Relaxed structures: InYGa

In InYGa, a fraction x of the Y atoms was replaced by La. Every composition used one cell of 9 atoms with 3 of these sites, and the atoms and the lattice relaxed.

InYGa (P-62m), relaxed in r2SCAN (VASP):
{"group": "P-62m", "cell": {"a": 7.441, "c": 4.3}, "sites": [["Ga", "1a", 0, 0, 0], ["Ga", "2d", "1/3", "2/3", 0.5], ["In", "3g", 0, 0.263, 0.5], ["Y", "3f", 0, 0.6058, 0]]}

InYGa (P-62m), relaxed in PBEsol (VASP):
{"group": "P-62m", "cell": {"a": 7.379, "c": 4.237}, "sites": [["Ga", "1a", 0, 0, 0], ["Ga", "2d", "1/3", "2/3", 0.5], ["In", "3g", 0, 0.263, 0.5], ["Y", "3f", 0, 0.6051, 0]]}

InYGa (P-62m), relaxed in BEEF-vdW (VASP):
{"group": "P-62m", "cell": {"a": 7.531, "c": 4.315}, "sites": [["Ga", "1a", 0, 0, 0], ["Ga", "2d", "1/3", "2/3", 0.5], ["In", "3g", 0, 0.2631, 0.5], ["Y", "3f", 0, 0.605, 0]]}

In3LaY2Ga3 (Amm2), relaxed in PBEsol (VASP) (doubtful: the result may have an error that comes from the set-up or the analysis):
{"group": "Amm2", "cell": {"a": 4.358, "b": 12.998, "c": 7.35}, "sites": [["Ga", "2a", 0, 0, 0.9899], ["Ga", "4e", 0.5, 0.1707, 0.5027], ["In", "2b", 0.5, 0, 0.7414], ["In", "4e", 0.5, 0.1303, 0.1275], ["La", "2a", 0, 0, 0.3982], ["Y", "4d", 0, 0.1999, 0.805]]}

In3LaY2Ga3 (Amm2), relaxed in BEEF-vdW (VASP) (doubtful: the result may have an error that comes from the set-up or the analysis):
{"group": "Amm2", "cell": {"a": 4.45, "b": 13.285, "c": 7.5}, "sites": [["Ga", "2a", 0, 0, 0.9883], ["Ga", "4e", 0.5, 0.1708, 0.5035], ["In", "2b", 0.5, 0, 0.741], ["In", "4e", 0.5, 0.1302, 0.1274], ["La", "2a", 0, 0, 0.398], ["Y", "4d", 0, 0.2005, 0.8054]]}

In3La2YGa3 (Amm2), relaxed in PBEsol (VASP) (doubtful: the result may have an error that comes from the set-up or the analysis):
{"group": "Amm2", "cell": {"a": 4.438, "b": 12.897, "c": 7.548}, "sites": [["Ga", "2a", 0, 0, 0.0088], ["Ga", "4e", 0.5, 0.161, 0.4971], ["In", "2b", 0.5, 0, 0.7443], ["In", "4e", 0.5, 0.1272, 0.1291], ["La", "4d", 0, 0.1994, 0.798], ["Y", "2a", 0, 0, 0.3984]]}

In3La2YGa3 (Amm2), relaxed in BEEF-vdW (VASP) (doubtful: the result may have an error that comes from the set-up or the analysis):
{"group": "Amm2", "cell": {"a": 4.536, "b": 13.158, "c": 7.727}, "sites": [["Ga", "2a", 0, 0, 0.9895], ["Ga", "4e", 0.5, 0.1607, 0.5032], ["In", "2b", 0.5, 0, 0.2553], ["In", "4e", 0.5, 0.1272, 0.8708], ["La", "4d", 0, 0.1993, 0.2031], ["Y", "2a", 0, 0, 0.6011]]}

InLaGa (P-62m), relaxed in PBEsol (VASP):
{"group": "P-62m", "cell": {"a": 7.574, "c": 4.501}, "sites": [["Ga", "1a", 0, 0, 0], ["Ga", "2d", "1/3", "2/3", 0.5], ["In", "3g", 0, 0.2529, 0.5], ["La", "3f", 0, 0.5997, 0]]}

InLaGa (P-62m), relaxed in BEEF-vdW (VASP):
{"group": "P-62m", "cell": {"a": 7.754, "c": 4.596}, "sites": [["Ga", "1a", 0, 0, 0], ["Ga", "2d", "1/3", "2/3", 0.5], ["In", "3g", 0, 0.2531, 0.5], ["La", "3f", 0, 0.6, 0]]}
